Relaxed structures: RuNi4Al5

One point defect at a time was put into RuNi4Al5: Al vacancy (14-fold site); Al vacancy (8-fold site); Ru-on-Ni antisite. The perfect cell has 30 atoms. Its lattice was held, and the atoms relaxed.

RuNi4Al5 (P4/m), relaxed in r2SCAN:
{"group": "P4/m", "cell": {"a": 6.416, "c": 2.937}, "sites": [["Al", "1d", 0.5, 0.5, 0.5], ["Al", "4k", 0.0996, 0.6953, 0.5], ["Ni", "4j", 0.2053, 0.3997, 0], ["Ru", "1a", 0, 0, 0]]}

A neutral Al vacancy (14-fold site) in RuNi4Al5 (P4/m), 30-atom cell, relaxed in r2SCAN:
29
Lattice="6.4156 0 0 0 6.4156 0 0 0 8.8097" pbc="T T T"
Ni 3.835 1.302 0.022
Ni 1.314 2.58 0.018
Ni 5.11 3.852 0.029
Ni 2.602 5.106 0.017
Ru 6.395 6.412 0.018
Al 1.973 0.621 1.468
Al 5.759 1.934 1.468
Al 3.226 3.225 1.468
Al 0.636 4.479 1.468
Ni 3.835 1.302 2.915
Ni 1.314 2.58 2.919
Ni 5.11 3.852 2.908
Ni 2.602 5.106 2.92
Ru 6.395 6.412 2.918
Al 1.929 0.632 4.375
Al 5.767 1.954 4.389
Al 3.217 3.203 4.39
Al 0.654 4.475 4.389
Al 4.464 5.774 4.384
Ru 6.405 0 5.873
Ni 3.832 1.31 5.873
Ni 1.312 2.571 5.873
Ni 5.112 3.841 5.873
Ni 2.57 5.107 5.873
Al 1.929 0.632 7.371
Al 5.767 1.954 7.358
Al 3.217 3.203 7.356
Al 0.654 4.475 7.357
Al 4.464 5.774 7.362

A neutral Al vacancy (14-fold site) in RuNi4Al5 (P4/m), 30-atom cell, relaxed in PBEsol:
29
Lattice="6.415 0 0 0 6.415 0 0 0 8.7909" pbc="T T T"
Ni 3.839 1.299 0.024
Ni 1.316 2.575 0.02
Ni 5.108 3.86 0.032
Ni 2.598 5.104 0.015
Ru 6.394 6.412 0.021
Al 1.98 0.615 1.465
Al 5.756 1.935 1.465
Al 3.227 3.229 1.465
Al 0.632 4.476 1.465
Ni 3.839 1.299 2.906
Ni 1.316 2.575 2.91
Ni 5.108 3.86 2.898
Ni 2.598 5.104 2.916
Ru 6.394 6.412 2.91
Al 1.93 0.632 4.367
Al 5.768 1.957 4.378
Al 3.217 3.201 4.38
Al 0.653 4.473 4.379
Al 4.461 5.774 4.369
Ru 6.402 0 5.861
Ni 3.835 1.308 5.861
Ni 1.312 2.569 5.861
Ni 5.11 3.845 5.861
Ni 2.568 5.105 5.861
Al 5.768 1.957 7.343
Al 3.217 3.201 7.341
Al 0.653 4.473 7.342
Al 1.93 0.632 7.354
Al 4.461 5.774 7.352

A neutral Al vacancy (8-fold site) in RuNi4Al5 (P4/m), 30-atom cell, relaxed in r2SCAN:
{"group": "P4/m", "cell": {"a": 6.416, "c": 8.81}, "sites": [["Al", "2h", 0.5, 0.5, 0.3317], ["Al", "4j", 0.1026, 0.6942, 0], ["Al", "8l", 0.0992, 0.6946, 0.3321], ["Ni", "4k", 0.2052, 0.3994, 0.5], ["Ni", "8l", 0.207, 0.4017, 0.1644], ["Ru", "1b", 0, 0, 0.5], ["Ru", "2g", 0, 0, 0.166]]}

A neutral Al vacancy (8-fold site) in RuNi4Al5 (P4/m), 30-atom cell, relaxed in PBEsol:
{"group": "P4/m", "cell": {"a": 6.415, "c": 8.791}, "sites": [["Al", "2h", 0.5, 0.5, 0.3309], ["Al", "4j", 0.1033, 0.6938, 0], ["Al", "8l", 0.0988, 0.6944, 0.332], ["Ni", "4k", 0.2059, 0.3989, 0.5], ["Ni", "8l", 0.2072, 0.4012, 0.1643], ["Ru", "1b", 0, 0, 0.5], ["Ru", "2g", 0, 0, 0.1659]]}

A neutral Ru-on-Ni antisite in RuNi4Al5 (P4/m), 30-atom cell, relaxed in r2SCAN:
30
Lattice="6.4156 0 0 0 6.4156 0 0 0 8.8097" pbc="T T T"
Ru 0.022 0.022 0
Ni 3.808 1.297 0
Ni 1.309 2.576 0
Ru 5.103 3.808 0
Ni 2.584 5.124 0
Al 1.952 0.642 1.489
Al 5.777 1.935 1.503
Al 3.189 3.201 1.499
Al 0.654 4.475 1.482
Al 4.468 5.79 1.482
Ru 0.003 0.007 2.949
Ni 5.1 3.859 2.933
Ni 3.849 1.301 2.962
Ni 1.328 2.561 2.956
Ni 2.552 5.103 2.955
Al 1.957 0.641 4.405
Al 5.775 1.965 4.405
Al 3.216 3.211 4.405
Al 0.631 4.455 4.405
Al 4.462 5.764 4.405
Ni 3.849 1.301 5.848
Ru 0.003 0.007 5.861
Ni 1.328 2.561 5.853
Ni 5.1 3.859 5.877
Ni 2.552 5.103 5.855
Al 1.952 0.642 7.321
Al 5.777 1.935 7.307
Al 3.189 3.201 7.31
Al 0.654 4.475 7.327
Al 4.468 5.79 7.328

A neutral Ru-on-Ni antisite in RuNi4Al5 (P4/m), 30-atom cell, relaxed in PBEsol:
30
Lattice="6.415 0 0 0 6.415 0 0 0 8.7909" pbc="T T T"
Ru 0.023 0.019 0
Ni 3.814 1.301 0
Ni 1.303 2.572 0
Ru 5.102 3.812 0
Ni 2.583 5.123 0
Al 1.954 0.641 1.483
Al 5.777 1.936 1.497
Al 3.188 3.201 1.493
Al 0.655 4.472 1.479
Al 4.465 5.791 1.478
Ru 0.003 0.007 2.943
Ni 5.098 3.861 2.924
Ni 2.549 5.102 2.95
Ni 3.852 1.302 2.956
Ni 1.329 2.558 2.951
Al 1.959 0.64 4.395
Al 5.775 1.967 4.395
Al 3.216 3.211 4.395
Al 0.629 4.453 4.395
Al 4.46 5.763 4.395
Ru 0.003 0.007 5.848
Ni 3.852 1.302 5.835
Ni 1.329 2.558 5.84
Ni 2.549 5.102 5.841
Ni 5.098 3.861 5.867
Al 1.954 0.641 7.308
Al 5.777 1.936 7.294
Al 3.188 3.201 7.297
Al 0.655 4.472 7.312
Al 4.465 5.791 7.313
